Relaxed structures: Mg2Cd4Se3Te3

One point defect at a time was put into Mg2Cd4Se3Te3: Mg vacancy (next to 3 Se and 1 Te); Se vacancy (site 2 of 3); Cd vacancy (site 1 of 4). The perfect cell has 36 atoms. Its lattice was held, and the atoms relaxed.

A neutral Mg vacancy (next to 3 Se and 1 Te) in Mg2Cd4Se3Te3 (Cm), 36-atom cell, relaxed in r2SCAN:
35
Lattice="-2.8414 0 10.2033 -8.2447 -6.6889 -0.0116 8.2447 -6.6889 0.0116" pbc="T T T"
Cd -3.708 -6.671 0.558
Cd 4.536 -4.477 0.569
Cd 4.617 -8.919 0.678
Cd 0.472 -2.23 1.208
Cd 0.459 -11.061 1.264
Cd 0.459 -6.776 1.264
Se -7.82 -6.686 2.713
Se 0.425 -4.462 2.725
Se 0.452 -8.919 2.763
Te -3.437 -11.159 3.347
Te -3.437 -6.678 3.347
Te -3.6 -2.23 3.447
Mg -1.836 -8.919 3.806
Mg 6.339 -6.762 3.82
Mg -1.905 -4.386 3.808
Mg -5.99 -6.673 4.635
Mg 2.255 -4.475 4.647
Se -6.021 -8.919 6.005
Se 2.257 -6.65 5.999
Se -5.988 -4.498 5.988
Te -1.639 -8.919 6.628
Te -9.911 -6.67 6.606
Te -1.666 -4.478 6.617
Cd 0.007 -11.146 7.251
Cd 0.007 -6.692 7.251
Cd -0.11 -2.23 7.269
Cd 4.011 -6.66 7.939
Cd -4.234 -4.489 7.927
Cd -4.163 -8.919 7.97
Se -4.227 -11.145 9.489
Se -4.227 -6.692 9.489
Se -4.223 -2.23 9.454
Te -8.094 -8.919 10.051
Te 0.145 -6.722 10.076
Te -8.099 -4.426 10.065

A neutral Mg vacancy (next to 3 Se and 1 Te) in Mg2Cd4Se3Te3 (Cm), 36-atom cell, relaxed in PBEsol:
35
Lattice="-2.8226 0 10.1136 -8.1863 -6.6443 -0.0104 8.1863 -6.6443 0.0104" pbc="T T T"
Cd -3.687 -6.62 0.562
Cd 4.499 -4.454 0.573
Cd 4.588 -8.859 0.686
Cd 0.459 -10.983 1.241
Cd 0.459 -6.736 1.241
Cd 0.484 -2.215 1.179
Se 0.511 -8.859 2.746
Se -7.763 -6.64 2.664
Se 0.424 -4.433 2.674
Te -3.418 -11.084 3.329
Te -3.418 -6.634 3.329
Te -3.663 -2.215 3.442
Mg -1.796 -8.859 3.759
Mg 6.281 -6.745 3.766
Mg -1.905 -4.329 3.756
Mg -5.966 -6.614 4.616
Mg 2.22 -4.46 4.626
Se 2.249 -6.671 5.928
Se -5.937 -4.403 5.917
Se -5.982 -8.859 5.978
Te -1.624 -8.859 6.579
Te -9.841 -6.619 6.553
Te -1.654 -4.455 6.563
Cd 0.014 -11.072 7.184
Cd 0.014 -6.646 7.184
Cd -0.124 -2.215 7.209
Cd -4.125 -8.859 7.908
Cd 3.981 -6.614 7.868
Cd -4.205 -4.46 7.857
Se -4.203 -11.073 9.407
Se -4.203 -6.645 9.407
Se -4.196 -2.215 9.371
Te -8.024 -8.859 9.966
Te 0.148 -6.682 9.986
Te -8.038 -4.392 9.976

A neutral Se vacancy (site 2 of 3) in Mg2Cd4Se3Te3 (Cm), 36-atom cell, relaxed in r2SCAN:
35
Lattice="-2.8414 0 10.2033 -8.2447 -6.6889 -0.0116 8.2447 -6.6889 0.0116" pbc="T T T"
Cd 4.472 -8.919 0.472
Cd -3.821 -6.642 0.475
Cd 4.423 -4.506 0.486
Cd 0.262 -10.432 1.349
Cd 0.262 -7.405 1.349
Cd 0.479 -2.23 1.331
Se -7.804 -6.497 2.651
Se 0.441 -4.651 2.663
Te -3.425 -11.167 3.259
Te -3.425 -6.67 3.259
Te -3.336 -2.23 3.287
Mg -1.862 -8.919 3.583
Mg -1.812 -4.496 3.845
Mg 6.433 -6.653 3.856
Mg -5.988 -6.661 4.518
Mg 2.257 -4.487 4.53
Mg 2.895 -8.919 5.17
Se -6.054 -8.919 5.887
Se 2.267 -6.644 6.127
Se -5.977 -4.505 6.116
Te -1.61 -8.919 6.38
Te -9.865 -6.665 6.599
Te -1.62 -4.484 6.611
Cd -0.097 -2.23 7.277
Cd -0.133 -11.086 7.362
Cd -0.133 -6.751 7.362
Cd -4.149 -8.919 7.794
Cd 4.198 -6.631 8.094
Cd -4.047 -4.517 8.082
Se -4.29 -11.054 9.456
Se -4.29 -6.783 9.456
Se -4.221 -2.23 9.526
Te -8.161 -8.919 10.059
Te -0.041 -11.088 10.158
Te -0.041 -6.749 10.158

A neutral Se vacancy (site 2 of 3) in Mg2Cd4Se3Te3 (Cm), 36-atom cell, relaxed in PBEsol:
35
Lattice="-2.8226 0 10.1136 -8.1863 -6.6443 -0.0104 8.1863 -6.6443 0.0104" pbc="T T T"
Cd 4.434 -8.859 0.467
Cd -3.797 -6.599 0.487
Cd 4.389 -4.475 0.497
Cd 0.265 -10.386 1.326
Cd 0.265 -7.332 1.326
Cd 0.476 -2.215 1.303
Se -7.736 -6.439 2.587
Se 0.451 -4.635 2.597
Te -3.39 -11.07 3.24
Te -3.39 -6.648 3.24
Te -3.314 -2.215 3.252
Mg -1.744 -8.859 3.472
Mg 6.395 -6.604 3.811
Mg -1.792 -4.47 3.801
Mg -5.95 -6.617 4.481
Mg 2.236 -4.457 4.492
Mg 2.875 -8.859 5.147
Se -6.023 -8.859 5.855
Se 2.234 -6.588 6.106
Se -5.952 -4.486 6.096
Te -1.612 -8.859 6.3
Te -9.802 -6.619 6.553
Te -1.615 -4.455 6.564
Cd -0.11 -2.215 7.22
Cd -0.158 -10.999 7.305
Cd -0.158 -6.719 7.305
Cd -4.115 -8.859 7.723
Cd 4.161 -6.586 8.025
Cd -4.025 -4.487 8.015
Se -4.266 -10.976 9.378
Se -4.266 -6.742 9.378
Se -4.2 -2.215 9.443
Te -8.101 -8.859 9.976
Te -0.046 -11.015 10.079
Te -0.046 -6.703 10.079

A neutral Cd vacancy (site 1 of 4) in Mg2Cd4Se3Te3 (Cm), 36-atom cell, relaxed in r2SCAN:
35
Lattice="-2.8414 0 10.2033 -8.2447 -6.6889 -0.0116 8.2447 -6.6889 0.0116" pbc="T T T"
Cd 4.652 -8.928 0.516
Cd -3.728 -6.689 0.539
Cd 4.652 -4.45 0.516
Cd 0.411 -11.134 1.17
Cd 0.49 -6.689 1.228
Cd 0.411 -2.244 1.17
Se 0.411 -8.929 2.742
Se -7.821 -6.689 2.731
Se 0.411 -4.449 2.742
Te -3.444 -11.164 3.331
Te -3.447 -6.689 3.333
Te -3.444 -2.214 3.331
Mg -1.891 -8.922 3.876
Mg -1.891 -4.456 3.876
Mg 6.403 -6.689 3.97
Mg 2.242 -8.882 4.638
Mg -5.987 -6.689 4.613
Mg 2.242 -4.496 4.638
Se -6.01 -8.914 6.017
Se 2.255 -6.689 5.959
Se -6.01 -4.464 6.017
Te -1.641 -8.92 6.657
Te -1.641 -4.458 6.657
Te 6.346 -6.689 6.77
Cd -0.135 -11.259 7.225
Cd 0.025 -6.689 7.248
Cd -0.135 -2.119 7.225
Cd -4.168 -8.977 8.049
Cd -4.168 -4.4 8.049
Se -4.191 -11.219 9.423
Se -4.191 -2.159 9.423
Se -4.23 -6.689 9.493
Te -8.107 -8.938 10.041
Te -8.107 -4.44 10.041
Te 0.169 -6.689 10.078

A neutral Cd vacancy (site 1 of 4) in Mg2Cd4Se3Te3 (Cm), 36-atom cell, relaxed in PBEsol:
35
Lattice="-2.8226 0 10.1136 -8.1863 -6.6443 -0.0104 8.1863 -6.6443 0.0104" pbc="T T T"
Cd 4.628 -8.867 0.5
Cd -3.712 -6.644 0.531
Cd 4.628 -4.421 0.5
Cd 0.413 -11.057 1.144
Cd 0.413 -2.232 1.144
Cd 0.498 -6.644 1.198
Se 0.415 -8.867 2.692
Se -7.762 -6.644 2.678
Se 0.415 -4.422 2.692
Te -3.436 -11.099 3.294
Te -3.437 -6.644 3.301
Te -3.436 -2.19 3.294
Mg -1.882 -8.869 3.832
Mg -1.882 -4.419 3.832
Mg 6.366 -6.644 3.95
Mg 2.209 -8.812 4.615
Mg -5.959 -6.644 4.582
Mg 2.209 -4.477 4.615
Se -5.97 -8.857 5.991
Se 2.29 -6.644 5.974
Se -5.97 -4.432 5.991
Te -1.628 -8.86 6.609
Te -1.628 -4.429 6.609
Te 6.261 -6.644 6.75
Cd -0.148 -11.195 7.16
Cd 0.025 -6.644 7.173
Cd -0.148 -2.093 7.16
Cd -4.132 -8.918 7.991
Cd -4.132 -4.371 7.991
Se -4.152 -11.17 9.316
Se -4.152 -2.119 9.316
Se -4.205 -6.644 9.411
Te -8.046 -8.884 9.951
Te 0.177 -6.644 9.982
Te -8.046 -4.404 9.951
